Relaxed structures from a DFT study of C on Hf's site in HfO2 (Pca21)

They can include metastable forms and reference structures, such as a clean host or a free molecule. Learned potentials proposed many of the starting structures, and made any amorphous part.

A periodic cell (CHf63O128, charge +4), relaxed in r2SCAN:
192
Lattice="0 10.0601 10.1175 0 10.0601 -10.1175 -10.4923 10.0601 0" pbc="T T T"
O -0.572 9.858 -9.258
O -6.462 15.268 -8.852
O -3.858 14.929 -8.812
O -1.791 12.835 -8.437
O -7.106 17.912 -8.311
Hf -5.447 13.943 -7.557
Hf -8.041 16.22 -7.617
Hf -2.837 11.368 -7.479
Hf -0.112 8.671 -7.378
O -1.414 10.193 -6.503
O -9.254 19.984 -6.399
O -4.049 14.915 -6.304
O -6.675 15.303 -6.317
O -0.77 12.865 -5.885
O -8.685 17.355 -5.906
O -8.618 22.361 -5.915
O -5.979 12.92 -5.788
O -3.363 17.292 -5.8
O -5.97 17.942 -5.776
O -0.762 7.858 -5.685
O -3.386 12.27 -5.744
Hf -2.511 8.911 -5.068
Hf -7.689 13.919 -5.077
Hf -10.308 16.233 -5.06
Hf -7.688 18.946 -5.061
Hf -10.32 21.301 -5.1
Hf -5.13 11.243 -5.031
Hf -2.461 13.944 -5.028
Hf -5.081 16.277 -5.029
O -1.235 10.247 -3.886
O -1.217 5.267 -3.791
O -3.873 9.868 -3.796
O -6.496 10.279 -3.763
O -9.091 14.905 -3.819
O -3.836 14.897 -3.779
O -1.202 15.242 -3.802
O -6.468 15.252 -3.792
O -9.098 19.92 -3.838
O -3.838 19.908 -3.796
O -6.463 20.301 -3.795
O -9.075 24.95 -3.805
O -1.908 17.878 -3.357
O -1.957 7.896 -3.255
O -7.187 12.906 -3.265
O -1.919 12.887 -3.278
O -9.778 17.243 -3.262
O -7.174 17.926 -3.288
O -9.781 22.287 -3.33
O -7.165 22.952 -3.274
O -4.566 12.229 -3.239
O -4.548 17.25 -3.237
Hf -0.124 3.937 -2.667
Hf -5.411 8.884 -2.56
Hf -0.199 8.877 -2.568
Hf -2.793 6.204 -2.5
Hf -2.812 11.233 -2.527
Hf -8.006 11.273 -2.518
Hf -5.418 13.919 -2.522
Hf -0.173 13.876 -2.532
Hf -2.792 16.243 -2.529
Hf -8.029 16.288 -2.518
Hf -5.425 18.949 -2.52
Hf -8.046 21.266 -2.536
O -1.629 20.078 -1.419
O -4.078 9.862 -1.263
O -6.761 10.178 -1.256
O -1.436 10.201 -1.308
O -9.273 14.822 -1.259
O -1.439 15.208 -1.28
O -6.63 15.303 -1.266
O -9.314 19.898 -1.272
O -6.704 20.293 -1.255
O -9.285 24.934 -1.285
O -1.372 4.868 -1.231
O -4.055 14.875 -1.248
O -4.13 19.942 -1.24
O -5.866 7.843 -0.755
O -0.737 7.781 -0.799
O -6.091 12.844 -0.777
O -3.352 17.255 -0.766
O -0.771 17.791 -0.824
O -8.582 22.284 -0.751
O -3.21 22.306 -0.757
O -8.561 27.311 -0.75
O -3.286 7.134 -0.691
O -3.359 12.234 -0.737
O -0.721 12.867 -0.739
O -8.568 17.225 -0.71
O -5.978 17.929 -0.737
O -5.924 22.953 -0.727
O -8.573 12.218 -0.422
Hf -5.067 6.158 0.008
Hf -7.505 8.701 0.006
Hf -2.446 8.869 -0.004
Hf -5.064 11.238 0.015
Hf -2.454 13.898 0.011
Hf -10.303 16.255 0.018
Hf -5.057 16.286 -0.008
Hf -7.684 18.935 0.016
Hf -2.461 18.88 -0.026
Hf -10.305 21.279 0.002
Hf -5.036 21.292 0.024
Hf -7.693 23.94 -0.009
Hf -10.33 26.26 -0.041
Hf -2.601 3.874 0.099
Hf -7.622 14.058 0.059
O -9.888 12.19 0.247
C -9.918 9.949 0.319
O -8.907 9.908 1.166
O -1.182 10.227 1.23
O -1.242 5.235 1.274
O -3.795 9.878 1.256
O -6.379 10.214 1.29
O -9.081 14.91 1.293
O -3.818 14.925 1.277
O -6.432 15.305 1.275
O -1.196 15.275 1.259
O -9.029 19.94 1.294
O -3.582 20.073 1.265
O -6.349 20.279 1.282
O -9.074 24.926 1.252
O -9.67 12.284 1.679
O -9.735 27.324 1.709
O -4.523 7.214 1.787
O -1.899 7.902 1.802
O -4.516 12.258 1.776
O -7.099 12.948 1.812
O -1.896 12.914 1.814
O -9.78 17.276 1.782
O -4.487 17.333 1.753
O -7.146 17.946 1.833
O -1.862 17.961 1.84
O -9.779 22.281 1.823
O -4.488 22.398 1.774
O -7.151 22.954 1.811
Hf -0.154 8.903 2.538
Hf -2.777 11.236 2.517
Hf -0.166 13.902 2.526
Hf -2.786 16.276 2.534
Hf -0.205 3.954 2.555
Hf -2.802 6.266 2.56
Hf -5.354 8.874 2.564
Hf -7.882 11.276 2.564
Hf -5.374 13.932 2.558
Hf -8.047 16.3 2.574
Hf -5.416 18.921 2.589
Hf -8.037 21.299 2.569
O -1.427 5.209 3.79
O -4.018 9.893 3.793
O -6.633 10.25 3.811
O -1.395 10.277 3.767
O -9.311 14.937 3.806
O -4.025 14.923 3.816
O -6.659 15.281 3.8
O -1.404 15.286 3.799
O -4.072 19.987 3.803
O -6.687 20.3 3.828
O -9.262 24.968 3.781
O -9.299 19.932 3.874
O -0.725 7.878 4.296
O -3.323 12.251 4.325
O -5.964 12.897 4.32
O -8.586 17.282 4.345
O -3.366 17.302 4.306
O -0.677 12.944 4.385
O -5.972 17.954 4.372
O -8.584 22.289 4.38
Hf -2.45 8.909 5.026
Hf -5.058 11.243 5.083
Hf -7.696 13.928 5.062
Hf -2.457 13.909 5.072
Hf -10.331 16.292 5.091
Hf -5.072 16.264 5.084
Hf -7.73 18.948 5.111
Hf -10.332 21.308 5.1
O -1.216 10.231 6.272
O -3.817 14.901 6.346
O -6.451 15.263 6.322
O -9.078 19.928 6.505
O -4.53 12.239 6.851
O -1.844 12.898 6.877
O -4.512 17.247 6.886
O -9.774 17.258 6.857
O -7.138 17.926 6.874
O -9.777 22.287 7.003
Hf -0.301 8.834 7.58
Hf -2.796 11.214 7.572
Hf -5.428 13.895 7.586
Hf -8.043 16.234 7.57
O -4.059 14.886 8.873
O -6.667 15.256 8.854
O -9.555 19.847 9.207

A periodic cell (CHf31O64, charge +4), relaxed in r2SCAN:
96
Lattice="10.4923 0 0 5.2462 -10.0601 0 5.2462 0 -10.1175" pbc="T T T"
Hf 13.334 -6.122 -10.089
Hf 10.678 -3.953 -10.104
Hf 15.889 -3.828 -10.106
Hf 13.235 -1.26 -10.086
Hf 15.951 -8.824 -10.033
Hf 18.426 -6.184 -10.001
Hf 8.214 -1.313 -10.012
O 10.823 -9.126 -8.968
O 11.972 -10.055 -8.851
O 14.683 -9.931 -8.799
O 20.145 -9.914 -8.758
O 11.827 -5.335 -8.789
O 17.129 -5.196 -8.806
O 9.217 -4.759 -8.791
O 14.484 -4.835 -8.829
O 12.119 -0.079 -8.794
O 8.81 -7.26 -8.41
O 13.799 -7.266 -8.391
O 11.246 -2.845 -8.373
O 16.548 -7.772 -8.327
O 5.992 -2.827 -8.335
O 8.593 -2.123 -8.196
O 13.868 -2.142 -8.231
Hf 18.265 -8.799 -7.496
Hf 15.54 -6.182 -7.535
Hf 7.659 -3.823 -7.532
Hf 12.92 -3.833 -7.526
Hf 10.438 -1.212 -7.486
Hf 13.165 -8.912 -7.438
Hf 10.223 -6.012 -7.444
Hf 5.112 -1.334 -7.363
O 9.08 -9.894 -6.282
O 14.38 -9.899 -6.263
O 6.415 -5.193 -6.292
O 14.283 -4.855 -6.284
O 9.033 -4.834 -6.278
O 6.505 -0.133 -6.328
O 11.716 -0.136 -6.26
O 11.653 -5.121 -6.248
O 12.286 -7.758 -5.997
O 14.936 -7.278 -5.863
O 7.136 -7.831 -5.81
O 9.713 -7.233 -5.849
O 7.076 -2.782 -5.811
O 12.365 -2.78 -5.812
O 9.777 -2.18 -5.758
O 4.495 -2.193 -5.667
Hf 10.665 -8.869 -5.06
Hf 15.92 -8.862 -5.003
Hf 8.015 -6.21 -4.989
Hf 13.239 -6.193 -5.021
Hf 5.407 -3.862 -4.987
Hf 8.044 -1.181 -5.009
Hf 13.245 -1.161 -5
Hf 10.664 -3.781 -4.923
O 9.292 -9.842 -3.772
O 14.527 -9.846 -3.777
O 6.654 -5.179 -3.776
O 9.291 -4.859 -3.763
O 14.52 -4.824 -3.761
O 6.645 -0.187 -3.776
O 11.933 -5.18 -3.736
O 11.913 -0.194 -3.706
O 6.082 -7.773 -3.369
O 11.241 -7.82 -3.353
O 8.628 -7.199 -3.261
O 13.88 -7.236 -3.309
O 8.612 -2.221 -3.297
O 5.973 -2.848 -3.216
O 11.217 -2.826 -3.178
O 3.325 -2.18 -3.228
Hf 7.8 -8.901 -2.615
Hf 5.093 -6.177 -2.614
Hf 12.927 -8.885 -2.506
Hf 10.357 -6.191 -2.511
Hf 7.711 -3.856 -2.511
Hf 12.946 -3.836 -2.469
Hf 5.057 -1.18 -2.518
Hf 10.197 -1.136 -2.455
O 6.011 -9.607 -1.375
O 8.744 -0.081 -1.361
O 8.853 -9.984 -1.244
O 6.476 -5.285 -1.249
O 11.685 -5.178 -1.207
O 3.849 -5.07 -1.197
O 9.098 -4.822 -1.238
O 6.243 -0.146 -1.196
O 4.828 -7.675 -0.962
C 5.87 -8.388 -0.928
O 12.433 -7.822 -0.754
O 9.707 -7.258 -0.764
O 7.063 -7.861 -0.694
O 7.144 -2.906 -0.713
O 1.887 -2.775 -0.712
O 4.515 -2.299 -0.726
O 9.786 -2.174 -0.694

A periodic cell (CHf31O64, charge -3, atomic moments summing to 0.7 μB), relaxed in r2SCAN:
96
Lattice="10.4923 0 0 5.2462 -10.0601 0 5.2462 0 -10.1175" pbc="T T T"
Hf 15.878 -3.852 -10.096
Hf 10.629 -3.826 -10.087
Hf 13.274 -6.187 -9.984
Hf 18.461 -6.188 -10.028
O 12.252 -7.952 -9.762
O 14.499 -9.884 -8.948
O 19.627 -9.939 -8.857
O 11.819 -0.217 -8.925
O 11.854 -5.249 -8.763
O 17.136 -5.245 -8.819
O 14.511 -4.88 -8.834
O 9.249 -4.833 -8.842
O 6.665 -0.365 -8.804
O 16.44 -7.888 -8.342
O 8.605 -7.193 -8.313
O 5.916 -2.91 -8.274
O 11.194 -2.868 -8.299
O 13.83 -2.251 -8.332
O 8.597 -2.208 -8.317
O 13.815 -7.154 -8.102
Hf 12.802 -8.915 -7.697
Hf 18.226 -8.941 -7.695
Hf 5.066 -1.1 -7.689
Hf 7.682 -3.83 -7.572
Hf 10.283 -1.162 -7.65
Hf 10.277 -6.214 -7.454
Hf 15.564 -6.227 -7.53
Hf 12.931 -3.851 -7.538
O 11.034 -8.047 -7.399
O 14.323 -9.855 -6.442
O 9.098 -9.85 -6.363
O 11.736 -0.211 -6.427
O 6.437 -5.2 -6.283
O 9.048 -4.848 -6.305
O 14.322 -4.817 -6.293
O 6.497 -0.252 -6.324
O 11.694 -5.23 -6.236
O 7.194 -7.886 -5.88
O 7.177 -2.858 -5.767
O 12.402 -2.856 -5.759
O 4.537 -2.157 -5.807
O 9.802 -2.159 -5.8
O 15.079 -7.151 -5.727
O 9.762 -7.069 -5.53
O 12.572 -7.981 -5.437
Hf 15.919 -8.908 -5.179
Hf 10.711 -8.828 -5.168
Hf 5.409 -3.803 -5.054
Hf 8.043 -1.132 -5.101
Hf 13.318 -1.147 -5.096
Hf 7.982 -6.234 -4.995
Hf 13.317 -6.203 -4.977
Hf 10.652 -3.833 -4.996
O 9.297 -9.882 -3.881
O 14.534 -9.842 -3.9
O 11.861 -0.168 -3.921
O 9.273 -4.834 -3.765
O 14.552 -4.807 -3.763
O 6.652 -0.193 -3.821
O 6.67 -5.164 -3.745
O 11.922 -5.216 -3.732
O 5.976 -7.832 -3.485
O 5.942 -2.812 -3.257
O 3.303 -2.179 -3.279
O 8.585 -2.194 -3.32
O 11.145 -7.9 -3.16
O 8.51 -7.196 -3.172
O 11.197 -2.875 -3.208
O 13.874 -7.156 -3.137
Hf 7.541 -8.927 -2.565
Hf 12.943 -8.874 -2.59
Hf 5.176 -6.204 -2.553
Hf 5.05 -1.118 -2.579
Hf 10.257 -6.219 -2.509
Hf 12.947 -3.861 -2.477
Hf 7.699 -3.802 -2.484
Hf 10.295 -1.125 -2.515
O 14.164 -10.04 -1.459
O 1.39 -0.46 -1.449
O 9.055 -9.788 -1.312
O 6.381 -0.153 -1.307
O 11.646 -5.26 -1.217
O 6.43 -5.119 -1.221
O 3.817 -5.02 -1.234
O 9.054 -4.823 -1.241
C 6.416 -7.89 -0.87
O 5.142 -7.416 -0.85
O 4.487 -2.2 -0.785
O 12.491 -7.897 -0.691
O 9.699 -7.202 -0.659
O 7.135 -2.811 -0.707
O 9.791 -2.2 -0.735
O 1.948 -2.975 -0.637
Hf 2.721 -1.133 -0.053
Hf 10.634 -8.902 -0.046
Hf 8.061 -1.113 -0.022

A periodic cell (CHf31O64, charge -3, atomic moments summing to 0.7 μB), relaxed in r2SCAN:
96
Lattice="10.4923 0 0 5.2462 -10.0601 0 5.2462 0 -10.1175" pbc="T T T"
Hf 18.544 -6.225 -10.056
Hf 15.93 -3.861 -10.081
Hf 10.645 -3.848 -10.084
Hf 13.321 -6.114 -10.002
O 19.644 -9.964 -8.868
O 14.509 -9.903 -8.919
O 11.823 -0.248 -8.912
O 17.184 -5.273 -8.82
O 11.896 -5.243 -8.764
O 9.283 -4.855 -8.823
O 14.552 -4.887 -8.813
O 6.697 -0.315 -8.769
O 16.43 -7.928 -8.341
O 8.592 -7.215 -8.306
O 5.939 -2.909 -8.271
O 11.195 -2.889 -8.287
O 13.832 -2.267 -8.327
O 8.593 -2.235 -8.295
O 13.798 -7.216 -8.24
Hf 18.229 -8.962 -7.711
Hf 5.076 -1.108 -7.681
Hf 12.854 -8.932 -7.617
Hf 15.571 -6.263 -7.551
Hf 10.286 -1.2 -7.638
O 11.103 -7.999 -7.548
Hf 7.694 -3.877 -7.544
Hf 12.932 -3.849 -7.506
Hf 10.256 -6.237 -7.433
O 9.101 -9.863 -6.371
O 14.33 -9.904 -6.407
O 11.743 -0.258 -6.393
O 6.399 -5.237 -6.266
O 9.01 -4.895 -6.261
O 14.298 -4.868 -6.298
O 6.48 -0.268 -6.292
O 11.672 -5.251 -6.224
O 17.687 -7.921 -5.957
O 15.019 -7.226 -5.816
O 7.166 -2.871 -5.758
O 4.512 -2.186 -5.818
O 9.795 -2.201 -5.792
O 12.401 -2.878 -5.725
O 12.553 -7.999 -5.483
O 9.723 -7.144 -5.522
Hf 15.938 -8.929 -5.197
Hf 10.697 -8.877 -5.125
Hf 5.408 -3.814 -5.051
Hf 8.048 -1.164 -5.075
Hf 13.325 -1.145 -5.059
Hf 13.313 -6.225 -4.988
Hf 10.632 -3.868 -4.982
Hf 7.91 -6.348 -4.909
O 9.372 -9.95 -3.909
O 14.573 -9.847 -3.873
O 14.554 -4.83 -3.786
O 6.697 -0.205 -3.79
O 11.887 -0.092 -3.844
O 6.091 -7.646 -3.715
O 11.932 -5.237 -3.729
O 6.678 -5.115 -3.731
O 9.284 -4.884 -3.732
O 3.301 -2.187 -3.254
O 8.6 -2.212 -3.313
O 11.159 -7.911 -3.174
O 11.191 -2.881 -3.202
O 5.942 -2.811 -3.241
O 13.912 -7.194 -3.143
O 8.491 -7.208 -3.034
Hf 12.946 -8.9 -2.561
Hf 5.166 -6.2 -2.547
Hf 10.294 -6.238 -2.482
Hf 12.947 -3.865 -2.48
Hf 7.716 -3.808 -2.488
Hf 5.045 -1.124 -2.549
Hf 10.304 -1.146 -2.486
Hf 7.347 -8.823 -2.368
O 1.359 -0.466 -1.376
O 8.911 -0.007 -1.441
O 9.026 -9.782 -1.315
O 6.376 -0.159 -1.288
O 11.69 -5.268 -1.219
O 6.485 -5.206 -1.205
O 3.852 -4.919 -1.246
O 9.085 -4.806 -1.214
C 5.915 -7.867 -1.024
O 12.473 -7.908 -0.69
O 4.802 -7.228 -0.653
O 7.136 -2.85 -0.705
O 4.511 -2.179 -0.727
O 9.794 -2.222 -0.715
O 9.745 -7.178 -0.637
O 1.956 -2.964 -0.642
O 7.008 -7.888 -0.183
Hf 10.617 -8.908 -0.035
Hf 2.735 -1.135 -0.025
Hf 8.06 -1.147 -0.005

A periodic cell (CHf31O64, charge +3, atomic moments summing to 0.8 μB), relaxed in r2SCAN:
96
Lattice="10.4923 0 0 5.2462 -10.0601 0 5.2462 0 -10.1175" pbc="T T T"
Hf 10.568 -3.901 -10.102
Hf 18.372 -6.193 -10.003
Hf 13.227 -5.978 -9.977
O 19.819 -9.586 -9.14
O 14.576 -9.907 -8.88
O 9.2 -4.829 -8.856
O 11.959 -0.16 -8.886
O 11.809 -5.223 -8.754
O 17.08 -5.183 -8.833
O 14.478 -4.772 -8.832
O 6.725 -0.198 -8.812
O 16.421 -7.824 -8.404
O 11.214 -2.824 -8.368
O 13.754 -7.164 -8.284
O 5.94 -2.839 -8.301
O 8.593 -2.18 -8.299
O 13.833 -2.054 -8.309
O 8.541 -7.138 -8.204
Hf 5.194 -1.097 -7.666
Hf 13.013 -8.963 -7.601
Hf 7.676 -3.812 -7.567
Hf 10.306 -1.204 -7.559
Hf 18.094 -8.804 -7.541
O 11.165 -7.994 -7.51
Hf 15.516 -6.197 -7.544
Hf 10.239 -6.119 -7.464
Hf 12.924 -3.772 -7.544
O 9.109 -9.829 -6.501
O 11.685 -0.141 -6.366
O 14.337 -9.865 -6.293
O 6.425 -5.199 -6.316
O 11.706 -5.172 -6.263
O 9.077 -4.791 -6.311
O 14.303 -4.798 -6.312
O 6.515 -0.249 -6.312
O 7.117 -7.87 -5.769
O 15.021 -7.177 -5.752
O 12.38 -2.801 -5.811
O 9.793 -2.152 -5.751
O 4.57 -2.127 -5.839
O 12.46 -7.897 -5.736
O 7.186 -2.876 -5.733
O 9.755 -7.088 -5.637
Hf 10.653 -8.854 -5.193
Hf 13.32 -1.141 -5.158
Hf 5.409 -3.802 -5.079
Hf 15.877 -8.897 -5.022
Hf 8.001 -6.183 -5.037
Hf 13.295 -6.124 -5.035
Hf 10.665 -3.813 -5.017
Hf 8.04 -1.183 -5.015
O 9.261 -9.855 -3.91
O 11.896 -0.205 -3.896
O 6.629 -5.229 -3.761
O 9.258 -4.791 -3.794
O 14.537 -4.823 -3.789
O 6.61 -0.159 -3.838
O 14.516 -9.876 -3.727
O 11.912 -5.187 -3.748
O 11.188 -7.857 -3.299
O 8.576 -7.183 -3.274
O 13.864 -7.216 -3.253
O 5.983 -2.872 -3.253
O 3.339 -2.194 -3.342
O 6 -7.919 -3.178
O 11.227 -2.849 -3.199
O 8.586 -2.156 -3.175
Hf 7.775 -8.981 -2.638
Hf 12.849 -8.841 -2.627
Hf 5.118 -6.195 -2.625
Hf 10.284 -6.16 -2.62
Hf 5.064 -1.197 -2.607
Hf 7.707 -3.842 -2.548
Hf 12.976 -3.843 -2.479
Hf 10.442 -1.142 -2.508
O 1.431 -0.255 -1.386
O 9.224 -9.934 -1.332
O 9.069 -4.851 -1.257
O 6.549 -0.299 -1.308
O 14.332 -9.695 -1.189
O 6.381 -5.369 -1.182
O 11.607 -5.276 -1.217
O 3.793 -5.131 -1.247
O 12.337 -7.879 -0.767
O 8.072 -7.794 -0.8
O 9.514 -7.387 -0.757
O 4.49 -2.299 -0.84
O 7.171 -3.01 -0.667
O 1.93 -2.917 -0.683
O 9.797 -2.082 -0.695
O 4.636 -7.772 -0.324
C 14.751 -8.954 -0.155
Hf 10.739 -9.056 -0.014
Hf 10.659 -3.821 -0.002
Hf 7.982 -1.327 -0.014
Hf 2.763 -1.125 -0.033

A periodic cell (CHf31O64, charge +4), relaxed in HSE06:
96
Lattice="10.4923 0 0 5.2462 -10.0601 0 5.2462 0 -10.1175" pbc="T T T"
Hf 10.569 -3.922 -10.115
Hf 18.356 -6.2 -9.994
Hf 13.219 -5.993 -9.978
O 19.857 -9.581 -9.143
O 14.608 -9.936 -8.883
O 11.975 -0.155 -8.883
O 11.784 -5.25 -8.75
O 17.06 -5.188 -8.825
O 9.169 -4.804 -8.849
O 14.459 -4.78 -8.819
O 6.728 -0.179 -8.829
O 16.447 -7.814 -8.428
O 11.21 -2.844 -8.378
O 13.785 -7.197 -8.328
O 5.931 -2.837 -8.305
O 8.584 -2.154 -8.272
O 13.831 -2.042 -8.296
O 8.595 -7.151 -8.22
Hf 13.113 -9.036 -7.673
Hf 5.194 -1.095 -7.664
Hf 7.655 -3.797 -7.573
Hf 12.92 -3.774 -7.556
Hf 18.096 -8.797 -7.545
Hf 15.516 -6.202 -7.546
Hf 10.337 -1.233 -7.545
Hf 10.199 -6.05 -7.441
O 11.44 -7.826 -7.203
O 9.114 -9.814 -6.494
O 11.696 -0.136 -6.363
O 14.347 -9.868 -6.286
O 6.419 -5.196 -6.308
O 9.074 -4.772 -6.299
O 14.309 -4.78 -6.306
O 6.525 -0.194 -6.325
O 11.705 -5.145 -6.249
O 12.287 -7.779 -6.026
O 17.565 -7.853 -5.786
O 14.94 -7.201 -5.776
O 12.368 -2.795 -5.823
O 4.576 -2.1 -5.83
O 9.716 -7.103 -5.656
O 7.173 -2.865 -5.741
O 9.794 -2.139 -5.733
Hf 10.586 -8.896 -5.153
Hf 13.302 -1.149 -5.157
Hf 5.407 -3.791 -5.073
Hf 15.87 -8.894 -5.019
Hf 7.982 -6.186 -5.028
Hf 13.304 -6.06 -5.025
Hf 10.66 -3.798 -4.988
Hf 8.032 -1.187 -5.008
O 9.241 -9.866 -3.895
O 11.876 -0.209 -3.893
O 6.612 -5.231 -3.753
O 9.249 -4.806 -3.786
O 14.521 -4.823 -3.787
O 6.59 -0.154 -3.845
O 14.494 -9.875 -3.719
O 11.905 -5.176 -3.737
O 11.228 -7.839 -3.376
O 8.583 -7.203 -3.281
O 13.859 -7.225 -3.303
O 3.334 -2.198 -3.346
O 5.994 -7.929 -3.18
O 5.987 -2.884 -3.248
O 11.227 -2.855 -3.179
O 8.584 -2.161 -3.18
Hf 7.758 -8.993 -2.619
Hf 12.864 -8.854 -2.626
Hf 5.115 -6.209 -2.62
Hf 10.288 -6.171 -2.619
Hf 5.06 -1.216 -2.598
Hf 7.71 -3.852 -2.535
Hf 12.977 -3.843 -2.461
Hf 10.434 -1.143 -2.501
O 1.43 -0.267 -1.379
O 9.232 -9.949 -1.323
O 6.561 -0.302 -1.312
O 14.351 -9.694 -1.172
O 6.387 -5.376 -1.187
O 11.614 -5.28 -1.214
O 3.8 -5.154 -1.236
O 9.079 -4.865 -1.249
O 4.478 -2.319 -0.851
O 12.342 -7.879 -0.794
O 8.103 -7.809 -0.802
O 9.507 -7.406 -0.781
O 7.169 -3.022 -0.657
O 1.93 -2.938 -0.661
O 9.792 -2.088 -0.695
O 4.68 -7.806 -0.327
C 14.782 -8.971 -0.157
Hf 10.754 -9.057 -0.024
Hf 10.64 -3.833 -0.003
Hf 7.983 -1.333 -0.01
Hf 2.766 -1.152 -0.042

A periodic cell (CHf31O64, charge +3, net moment 1 μB), relaxed in HSE06:
96
Lattice="10.4923 0 0 5.2462 -10.0601 0 5.2462 0 -10.1175" pbc="T T T"
Hf 13.383 -6.072 -10.075
C 11.107 -7.706 -9.977
Hf 18.461 -6.223 -10.04
O 5.312 -0.082 -9.181
O 14.503 -9.881 -8.872
O 12.064 -0.066 -8.865
O 17.14 -5.266 -8.824
O 11.871 -5.195 -8.821
O 9.26 -4.826 -8.824
O 14.497 -4.806 -8.843
O 6.552 -0.342 -8.832
O 11.144 -7.801 -8.687
O 11.23 -2.773 -8.417
O 16.374 -7.853 -8.283
O 8.584 -7.234 -8.284
O 13.785 -7.154 -8.28
O 5.919 -2.968 -8.318
O 8.541 -2.14 -8.34
O 13.865 -2.071 -8.267
Hf 7.686 -3.837 -7.598
Hf 12.906 -3.794 -7.565
Hf 10.296 -1.188 -7.583
Hf 13.035 -8.838 -7.535
Hf 18.066 -8.77 -7.456
Hf 15.543 -6.163 -7.531
Hf 10.26 -6.1 -7.507
Hf 5.164 -1.423 -7.318
O 9.062 -9.922 -6.519
O 6.454 -0.079 -6.358
O 14.296 -9.831 -6.304
O 6.456 -5.205 -6.29
O 11.653 -5.136 -6.292
O 9.043 -4.836 -6.301
O 14.286 -4.811 -6.299
O 11.617 -0.148 -6.316
O 12.316 -7.77 -5.939
O 6.985 -2.713 -5.923
O 9.712 -2.188 -5.85
O 9.721 -7.225 -5.819
O 12.327 -2.798 -5.812
O 7.093 -7.881 -5.691
O 14.982 -7.177 -5.747
O 4.456 -2.198 -5.628
Hf 10.642 -8.865 -5.062
Hf 13.2 -1.138 -5.078
Hf 15.833 -8.875 -4.993
Hf 8.031 -6.214 -5.004
Hf 13.246 -6.177 -5.02
Hf 5.397 -3.904 -5.012
Hf 10.63 -3.8 -4.97
Hf 8.034 -1.183 -5.031
O 9.213 -9.856 -3.88
O 14.488 -9.89 -3.763
O 6.617 -5.24 -3.778
O 11.891 -5.199 -3.771
O 9.262 -4.892 -3.786
O 14.507 -4.847 -3.766
O 6.612 -0.205 -3.82
O 11.849 -0.173 -3.835
O 11.217 -7.888 -3.308
O 5.973 -2.884 -3.265
O 8.599 -2.242 -3.335
O 5.948 -7.927 -3.17
O 8.55 -7.226 -3.199
O 13.847 -7.235 -3.212
O 11.195 -2.861 -3.187
O 3.279 -2.147 -3.233
Hf 7.666 -8.995 -2.552
Hf 5.1 -6.211 -2.57
Hf 5.064 -1.177 -2.603
Hf 12.951 -8.955 -2.494
Hf 10.322 -6.242 -2.518
Hf 7.719 -3.871 -2.544
Hf 12.944 -3.861 -2.491
Hf 10.326 -1.129 -2.394
O 1.434 -0.377 -1.351
O 14.178 -10.042 -1.256
O 9.15 -9.828 -1.302
O 9.124 -4.819 -1.27
O 6.396 -0.235 -1.264
O 6.499 -5.295 -1.248
O 11.71 -5.278 -1.248
O 3.868 -5.021 -1.229
O 7.149 -2.93 -0.756
O 4.527 -2.243 -0.819
O 12.433 -7.891 -0.727
O 9.719 -7.217 -0.697
O 9.775 -2.222 -0.696
O 1.968 -2.973 -0.65
O 6.981 -7.892 -0.475
O 4.84 -7.319 -0.487
Hf 2.883 -1.222 -0.127
Hf 10.687 -8.895 -0.002
Hf 5.409 -3.91 -0.021
Hf 10.684 -3.881 -0.022
Hf 7.967 -1.284 -0.032

A periodic cell (CHf31O64, charge +2), relaxed in HSE06:
96
Lattice="10.4923 0 0 5.2462 -10.0601 0 5.2462 0 -10.1175" pbc="T T T"
Hf 15.937 -8.904 -10.106
Hf 13.374 -6.092 -10.065
C 11.094 -7.7 -9.99
Hf 18.472 -6.229 -10.041
O 5.213 -0.059 -9.029
O 14.529 -9.899 -8.864
O 12.114 -0.058 -8.877
O 17.144 -5.278 -8.827
O 11.893 -5.171 -8.818
O 9.269 -4.83 -8.823
O 14.509 -4.821 -8.841
O 6.64 -0.247 -8.812
O 11.162 -7.726 -8.702
O 11.228 -2.775 -8.408
O 16.385 -7.862 -8.279
O 8.589 -7.228 -8.283
O 13.789 -7.187 -8.294
O 5.937 -2.967 -8.322
O 8.545 -2.164 -8.312
O 13.861 -2.088 -8.286
Hf 12.987 -8.882 -7.572
Hf 7.683 -3.851 -7.587
Hf 12.917 -3.787 -7.562
Hf 10.289 -1.201 -7.572
Hf 18.095 -8.779 -7.461
Hf 15.533 -6.184 -7.531
Hf 10.268 -6.102 -7.503
Hf 5.189 -1.351 -7.43
O 9.056 -9.905 -6.463
O 14.28 -9.842 -6.32
O 6.439 -5.216 -6.289
O 11.652 -5.144 -6.287
O 9.042 -4.842 -6.295
O 14.273 -4.829 -6.302
O 11.623 -0.152 -6.333
O 6.46 -0.117 -6.304
O 12.293 -7.781 -5.955
O 7.042 -2.775 -5.871
O 9.716 -7.23 -5.815
O 12.33 -2.802 -5.814
O 9.729 -2.183 -5.828
O 7.087 -7.875 -5.703
O 14.978 -7.19 -5.745
O 4.465 -2.202 -5.682
Hf 10.635 -8.882 -5.06
Hf 13.233 -1.151 -5.09
Hf 15.835 -8.894 -5.011
Hf 8.024 -6.215 -5.001
Hf 13.24 -6.198 -5.028
Hf 5.387 -3.877 -5.025
Hf 10.635 -3.805 -4.971
Hf 8.023 -1.185 -5.035
O 11.853 -0.182 -3.851
O 9.216 -9.863 -3.849
O 14.483 -9.888 -3.78
O 6.622 -5.24 -3.775
O 11.891 -5.212 -3.769
O 9.264 -4.894 -3.781
O 14.507 -4.853 -3.774
O 6.612 -0.212 -3.795
O 11.209 -7.889 -3.31
O 5.955 -2.883 -3.252
O 3.287 -2.168 -3.255
O 8.591 -2.247 -3.336
O 5.939 -7.925 -3.187
O 8.542 -7.236 -3.201
O 13.838 -7.237 -3.214
O 11.199 -2.866 -3.199
Hf 7.647 -9.004 -2.554
Hf 5.099 -6.204 -2.58
Hf 5.047 -1.185 -2.568
Hf 12.943 -8.953 -2.499
Hf 10.312 -6.251 -2.517
Hf 7.711 -3.866 -2.538
Hf 12.944 -3.866 -2.496
Hf 10.314 -1.136 -2.415
O 1.404 -0.384 -1.365
O 14.178 -10.043 -1.288
O 9.117 -9.828 -1.278
O 9.107 -4.842 -1.267
O 6.391 -0.229 -1.252
O 6.485 -5.288 -1.243
O 11.702 -5.282 -1.248
O 3.857 -5.018 -1.235
O 7.142 -2.905 -0.757
O 9.758 -2.272 -0.757
O 4.507 -2.238 -0.796
O 12.439 -7.888 -0.73
O 9.725 -7.23 -0.699
O 1.964 -2.97 -0.658
O 6.968 -7.9 -0.505
O 4.818 -7.322 -0.504
Hf 2.815 -1.199 -0.088
Hf 5.406 -3.891 -0.017
Hf 10.686 -3.887 -0.025
Hf 8.019 -1.275 -0.033
